Relaxed structures: Mn3WO6

One point defect at a time was put into Mn3WO6: O vacancy (site 2 of 2); Mn vacancy (site 1 of 3); Mn vacancy (site 2 of 3). The perfect cell has 40 atoms. Its lattice was held, and the atoms relaxed.

Mn3WO6 (R3), spin-polarized, relaxed in HSE06:
{"group": "R3", "cell": {"a": 5.314, "c": 14.098}, "sites": [["Mn", "3a", 0, 0, 0.0016], ["Mn", "3a", 0, 0, 0.4947], ["Mn", "3a", 0, 0, 0.7738], ["O", "9b", 0.0137, 0.7241, 0.3772], ["O", "9b", 0.0462, 0.3471, 0.886], ["W", "3a", 0, 0, 0.284]]}

A neutral O vacancy (site 2 of 2) in Mn3WO6 (R3), 40-atom cell, spin-polarized, relaxed in HSE06:
39
Lattice="-5.3143 -3.0682 4.6992 5.3143 -3.0682 4.6992 0 6.1365 4.6992" pbc="T T T"
O -0.609 -1.498 3.098
O 1.684 0.05 3.16
O -1.064 1.366 3.198
W 0.037 0.009 3.947
Mn 0.036 -2.907 4.739
Mn -2.638 1.526 4.766
O -1.923 -3.271 5.288
O 3.321 -3.232 5.326
O -4.515 -1.288 5.342
O -1.517 -0.081 5.326
O 3.807 -0.074 5.345
O 0.725 1.299 5.295
O -1.889 3.368 5.339
O 1.166 4.543 5.307
Mn -2.645 -1.541 6.189
Mn 0.009 3.06 6.177
Mn 2.65 -1.524 6.252
Mn -0.028 -0.029 6.875
O -1.052 1.672 7.739
O -0.666 -4.557 7.812
O 1.59 -2.92 7.77
O -0.924 -1.767 7.779
O -3.335 0.052 7.801
O 1.929 0.081 7.778
O 4.238 1.686 7.81
O -3.583 2.859 7.776
O 1.702 2.866 7.778
W 0.003 -3.079 8.723
W -2.632 1.541 8.677
W 2.611 1.535 8.698
Mn -2.622 -1.531 9.419
Mn 5.292 3.05 9.405
O 0.695 -1.745 10.025
O -1.829 0.266 10.004
O 1.113 1.544 10.006
Mn 0.023 0.016 10.893
Mn -2.62 1.493 11.649
Mn -0.019 -3.077 11.708
Mn 2.664 1.556 11.671

A neutral O vacancy (site 2 of 2) in Mn3WO6 (R3), 40-atom cell, spin-polarized, relaxed in PBEsol:
39
Lattice="-5.1993 -3.0018 4.6634 5.1993 -3.0018 4.6634 0 6.0036 4.6634" pbc="T T T"
O -0.679 -1.56 3.124
O -0.988 1.313 3.131
O 1.699 -0.008 3.169
W 0.063 -0.045 4.048
O -1.876 -3.169 5.283
O 3.282 -3.141 5.305
O -4.379 -1.289 5.335
O 3.685 -0.069 5.336
O 0.729 1.361 5.318
O -1.876 3.238 5.318
O 1.08 4.463 5.29
O -1.498 -0.06 5.353
Mn -0.024 3.024 6.148
Mn -2.58 -1.512 6.228
Mn 2.519 -1.494 6.185
Mn 0.014 -0.005 6.796
Mn 5.169 -0.064 6.965
O -0.689 -4.496 7.743
O 1.627 -2.858 7.693
O -0.894 -1.646 7.678
O -3.31 -0.015 7.741
O 1.843 0.023 7.687
O -0.962 1.622 7.678
O 4.221 1.608 7.731
O -3.519 2.865 7.685
O 1.679 2.865 7.668
W -2.592 1.513 8.625
W 2.566 1.506 8.626
W 0.003 -2.988 8.675
Mn -0.02 3.115 9.139
Mn -2.565 -1.497 9.329
Mn 2.622 -1.521 9.276
O 1.013 1.58 9.923
O 0.722 -1.66 9.97
O -1.774 0.23 9.966
Mn 0.044 0.035 10.842
Mn -2.549 1.471 11.54
Mn 2.608 1.54 11.572
Mn -0.017 0.014 13.95

A neutral O vacancy (site 2 of 2) in Mn3WO6 (R3), 40-atom cell, spin-polarized, relaxed in r2SCAN:
39
Lattice="-5.2833 -3.0503 4.6757 5.2833 -3.0503 4.6757 0 6.1006 4.6757" pbc="T T T"
O -0.628 -1.528 3.096
O 1.694 0.042 3.141
O -1.05 1.358 3.153
W 0.041 0.005 3.957
Mn 0.022 -2.897 4.65
Mn -2.631 1.516 4.713
O -1.914 -3.237 5.273
O 3.314 -3.204 5.31
O -4.473 -1.29 5.326
O -1.519 -0.079 5.312
O 3.763 -0.08 5.325
O 0.724 1.321 5.29
O -1.876 3.328 5.323
O 1.141 4.514 5.291
Mn -2.628 -1.532 6.199
Mn 2.601 -1.518 6.222
Mn 0.002 3.049 6.168
Mn -0.008 -0.032 6.834
Mn 5.26 -0.018 6.98
O 1.608 -2.898 7.718
O -0.926 -1.724 7.721
O 1.906 0.05 7.729
O -1.015 1.657 7.69
O -3.572 2.866 7.72
O 1.69 2.87 7.714
O -0.676 -4.55 7.758
O -3.33 0.024 7.753
O 4.245 1.669 7.758
W -2.616 1.533 8.633
W 0 -3.058 8.681
W 2.6 1.526 8.653
Mn -2.602 -1.517 9.368
Mn 5.266 3.037 9.35
O 0.694 -1.719 9.988
O -1.806 0.257 9.968
O 1.086 1.552 9.961
Mn 0.03 0.023 10.865
Mn -2.602 1.487 11.59
Mn 2.653 1.553 11.622

A neutral Mn vacancy (site 1 of 3) in Mn3WO6 (R3), 40-atom cell, spin-polarized, relaxed in HSE06 (doubtful: the result may have an error that comes from the set-up or the analysis):
{"group": "R3", "cell": {"a": 10.629, "c": 14.098}, "sites": [["Mn", "3a", 0, 0, 0.4997], ["Mn", "3a", 0, 0, 0.7798], ["Mn", "9b", 0.1623, 0.3356, 0.8288], ["Mn", "9b", 0.1682, 0.8297, 0.1092], ["Mn", "9b", 0.1688, 0.3424, 0.3324], ["O", "9b", 0.0067, 0.3088, 0.5545], ["O", "9b", 0.0087, 0.8164, 0.5553], ["O", "9b", 0.0129, 0.8544, 0.218], ["O", "9b", 0.0202, 0.1585, 0.7227], ["O", "9b", 0.0307, 0.6864, 0.7066], ["O", "9b", 0.1378, 0.4436, 0.7101], ["O", "9b", 0.1428, 0.0014, 0.376], ["O", "9b", 0.1667, 0.1446, 0.8765], ["W", "3a", 0, 0, 0.284], ["W", "9b", 0.1701, 0.8187, 0.6148]]}

A neutral Mn vacancy (site 1 of 3) in Mn3WO6 (R3), 40-atom cell, spin-polarized, relaxed in PBEsol (doubtful: the result may have an error that comes from the set-up or the analysis):
{"group": "R3", "cell": {"a": 10.399, "c": 13.99}, "sites": [["Mn", "3a", 0, 0, 0.4994], ["Mn", "3a", 0, 0, 0.7821], ["Mn", "9b", 0.1628, 0.335, 0.8268], ["Mn", "9b", 0.1679, 0.8297, 0.1108], ["Mn", "9b", 0.169, 0.343, 0.3288], ["O", "9b", 0.0043, 0.8179, 0.5546], ["O", "9b", 0.0108, 0.8475, 0.218], ["O", "9b", 0.0188, 0.165, 0.7195], ["O", "9b", 0.021, 0.3536, 0.2212], ["O", "9b", 0.0247, 0.6814, 0.7085], ["O", "9b", 0.1445, 0.4548, 0.7129], ["O", "9b", 0.1464, 0.0002, 0.3789], ["O", "9b", 0.1653, 0.1467, 0.874], ["W", "3a", 0, 0, 0.2852], ["W", "9b", 0.1723, 0.8217, 0.6165]]}

A neutral Mn vacancy (site 1 of 3) in Mn3WO6 (R3), 40-atom cell, spin-polarized, relaxed in r2SCAN (doubtful: the result may have an error that comes from the set-up or the analysis):
{"group": "R3", "cell": {"a": 10.567, "c": 14.027}, "sites": [["Mn", "3a", 0, 0, 0.5005], ["Mn", "3a", 0, 0, 0.7805], ["Mn", "9b", 0.1626, 0.336, 0.8286], ["Mn", "9b", 0.1678, 0.8298, 0.1103], ["Mn", "9b", 0.1686, 0.3425, 0.3318], ["O", "9b", 0.004, 0.3101, 0.5543], ["O", "9b", 0.007, 0.8164, 0.5545], ["O", "9b", 0.0133, 0.8522, 0.2176], ["O", "9b", 0.0199, 0.1613, 0.7212], ["O", "9b", 0.0289, 0.6846, 0.7074], ["O", "9b", 0.1406, 0.4485, 0.7112], ["O", "9b", 0.1446, 0.0019, 0.3772], ["O", "9b", 0.1653, 0.1455, 0.8751], ["W", "3a", 0, 0, 0.2843], ["W", "9b", 0.171, 0.8192, 0.615]]}

A neutral Mn vacancy (site 2 of 3) in Mn3WO6 (R3), 40-atom cell, spin-polarized, relaxed in HSE06:
{"group": "R3", "cell": {"a": 10.629, "c": 14.098}, "sites": [["Mn", "3a", 0, 0, 0.4938], ["Mn", "3a", 0, 0, 0.9697], ["Mn", "9b", 0.0061, 0.511, 0.0051], ["Mn", "9b", 0.0112, 0.5039, 0.7717], ["Mn", "9b", 0.0146, 0.5146, 0.4982], ["O", "9b", 0.0068, 0.3222, 0.548], ["O", "9b", 0.0134, 0.8182, 0.5548], ["O", "9b", 0.0141, 0.8538, 0.2216], ["O", "9b", 0.0296, 0.224, 0.7122], ["O", "9b", 0.0339, 0.6937, 0.7149], ["O", "9b", 0.1473, 0.0117, 0.3784], ["O", "9b", 0.1584, 0.0085, 0.0329], ["O", "9b", 0.1619, 0.1417, 0.8941], ["W", "3a", 0, 0, 0.2838], ["W", "9b", 0.1587, 0.3336, 0.6183]]}

A neutral Mn vacancy (site 2 of 3) in Mn3WO6 (R3), 40-atom cell, spin-polarized, relaxed in PBEsol:
{"group": "R3", "cell": {"a": 10.399, "c": 13.99}, "sites": [["Mn", "3a", 0, 0, 0.4921], ["Mn", "3a", 0, 0, 0.9732], ["Mn", "9b", 0.0063, 0.5097, 0.9993], ["Mn", "9b", 0.01, 0.5049, 0.7742], ["Mn", "9b", 0.0162, 0.5123, 0.495], ["O", "9b", 0.0016, 0.3235, 0.5471], ["O", "9b", 0.0055, 0.82, 0.5529], ["O", "9b", 0.0103, 0.8458, 0.2187], ["O", "9b", 0.023, 0.2126, 0.7134], ["O", "9b", 0.0275, 0.6914, 0.7179], ["O", "9b", 0.1505, 0.0099, 0.3795], ["O", "9b", 0.1617, 0.1469, 0.8957], ["O", "9b", 0.163, 0.0083, 0.0374], ["W", "3a", 0, 0, 0.2832], ["W", "9b", 0.0034, 0.4946, 0.2855]]}

A neutral Mn vacancy (site 2 of 3) in Mn3WO6 (R3), 40-atom cell, spin-polarized, relaxed in r2SCAN:
{"group": "R3", "cell": {"a": 10.567, "c": 14.027}, "sites": [["Mn", "3a", 0, 0, 0.4937], ["Mn", "3a", 0, 0, 0.9708], ["Mn", "9b", 0.0055, 0.5098, 0.0039], ["Mn", "9b", 0.0105, 0.504, 0.7734], ["Mn", "9b", 0.014, 0.513, 0.4977], ["O", "9b", 0.0039, 0.3216, 0.5477], ["O", "9b", 0.0098, 0.8183, 0.5535], ["O", "9b", 0.0135, 0.851, 0.2201], ["O", "9b", 0.028, 0.2192, 0.7129], ["O", "9b", 0.0318, 0.6921, 0.7157], ["O", "9b", 0.1487, 0.0114, 0.3787], ["O", "9b", 0.1603, 0.0083, 0.0348], ["O", "9b", 0.1621, 0.1433, 0.8936], ["W", "3a", 0, 0, 0.2832], ["W", "9b", 0.0014, 0.4934, 0.2848]]}
